Relaxed structures: Fe3O4

In Fe3O4, one O atom in 16 was replaced by P or As. All runs used one cell of 28 atoms, in which the atoms and the lattice relaxed.

P substituting for O in Fe3O4 (I41/amd), 1 in 16, spin-polarized, relaxed in r2SCAN:
28
Lattice="2.9821 3.0229 -4.2462 2.993 2.993 4.2327 5.9143 -5.956 0.0295" pbc="T T T"
O 4.428 1.551 -4.227
Fe 5.981 -1.436 -3.214
O 2.968 0.108 -2.175
O 2.963 2.868 -2.217
Fe 7.351 -4.41 -2.08
O 5.93 -2.986 -2.082
O 5.981 0.134 -2.102
Fe 4.481 1.503 -2.115
O 5.926 2.969 -2.057
P 8.897 -0.015 -2.048
Fe 3.004 -1.469 -1.085
Fe 8.918 -1.821 -0.786
O 4.564 -4.347 -0.154
Fe 5.967 0.108 -0.063
O 7.403 1.555 -0.091
O 7.258 -4.345 -0.033
Fe 5.889 -2.932 0.007
O 4.586 -1.493 0.009
Fe 0.039 -0.029 -0.007
O 4.488 1.516 -0.012
Fe 5.978 3 0.001
O 4.608 4.513 0.109
O 7.237 -1.572 0.227
Fe 2.909 1.53 1.093
Fe 4.483 -1.374 2.035
O 6.026 -0.053 2.045
Fe 7.398 -1.422 2.142
O 8.818 -2.785 2.173

P substituting for O in Fe3O4 (I41/amd), 1 in 16, spin-polarized, relaxed in PBEsol (doubtful):
28
Lattice="2.8889 2.9824 -4.1516 2.8777 2.8777 4.0696 5.7805 -5.8741 0.0662" pbc="T T T"
O 4.233 1.44 -4.011
Fe 5.829 -1.422 -3.116
O 5.905 -2.996 -2.056
O 2.903 0.134 -2.147
O 5.787 0.229 -2.097
Fe 1.456 1.491 -2.084
Fe 4.336 1.476 -2.083
O 2.9 2.689 -2.139
P 8.663 -0.134 -1.961
O 5.663 2.88 -1.971
Fe 2.867 -1.44 -1.009
Fe 8.671 -1.837 -0.763
O 7.139 1.581 -0.184
O 4.447 -4.251 -0.138
O 7.134 -4.268 -0.112
Fe 5.744 0.089 -0.055
O 4.374 1.576 -0.138
Fe 5.786 -5.824 0.027
Fe 5.762 -2.888 0.033
Fe 5.78 2.92 -0.04
O 4.419 -1.505 0.103
O 4.496 4.285 0.117
O 7.062 -1.526 0.155
Fe 2.823 1.452 1.046
O 8.658 -2.744 2.043
Fe 4.367 -1.487 2.033
Fe 7.179 -1.471 2.037
O 5.767 -0.157 2.009

As substituting for O in Fe3O4 (I41/amd), 1 in 16, spin-polarized, relaxed in r2SCAN:
28
Lattice="2.9766 3.0539 -4.2642 3.0142 3.0142 4.2627 5.9889 -6.0656 0.0542" pbc="T T T"
O 4.407 1.553 -4.215
Fe 5.991 -1.466 -3.199
O 3.008 0.107 -2.203
O 2.973 2.864 -2.232
O 5.997 -3.05 -2.083
O 6.007 0.122 -2.091
Fe 4.51 1.502 -2.129
Fe 7.431 -4.551 -2.037
As 8.957 -0.151 -1.964
O 5.953 2.961 -2.041
Fe 2.973 -1.446 -1.08
Fe 9.055 -2.055 -0.687
O 4.601 -4.469 -0.094
O 7.435 1.55 -0.071
O 7.436 -4.544 -0.01
Fe 5.932 -2.947 -0.043
O 4.529 -1.404 0.03
Fe 0.04 -0.001 -0.028
Fe 5.972 0.103 -0.033
O 4.518 1.567 -0.04
Fe 6.023 3.016 0.012
O 4.647 4.538 0.136
O 7.31 -1.561 0.197
Fe 2.975 1.48 1.112
Fe 4.523 -1.405 2.057
O 5.96 0.026 2.053
O 9.011 -2.969 2.218
Fe 7.485 -1.395 2.152

As substituting for O in Fe3O4 (I41/amd), 1 in 16, spin-polarized, relaxed in PBEsol (doubtful):
28
Lattice="2.8946 2.9859 -4.1581 2.903 2.903 4.1054 5.7782 -5.8695 0.0646" pbc="T T T"
O 4.251 1.426 -4.014
Fe 5.813 -1.374 -3.139
O 2.92 0.139 -2.163
O 2.917 2.703 -2.155
O 5.929 -2.956 -2.102
O 5.793 0.242 -2.067
Fe 1.48 1.499 -2.106
Fe 4.347 1.488 -2.083
O 5.662 2.911 -1.956
As 8.698 -0.146 -1.941
Fe 2.873 -1.437 -1.015
Fe 8.673 -1.96 -0.642
O 7.14 1.589 -0.162
O 4.448 -4.263 -0.131
O 7.153 -4.249 -0.135
Fe 0.052 0.039 -0.064
O 4.377 1.613 -0.13
Fe 5.743 -2.896 -0.049
Fe 5.724 0.1 -0.012
Fe 5.805 2.946 -0.021
O 4.41 -1.506 0.119
O 4.534 4.319 0.131
O 7.041 -1.523 0.203
Fe 2.831 1.472 1.063
O 8.699 -2.703 2.052
Fe 4.323 -1.426 2.057
Fe 7.257 -1.382 2.092
O 5.777 -0.139 2.052
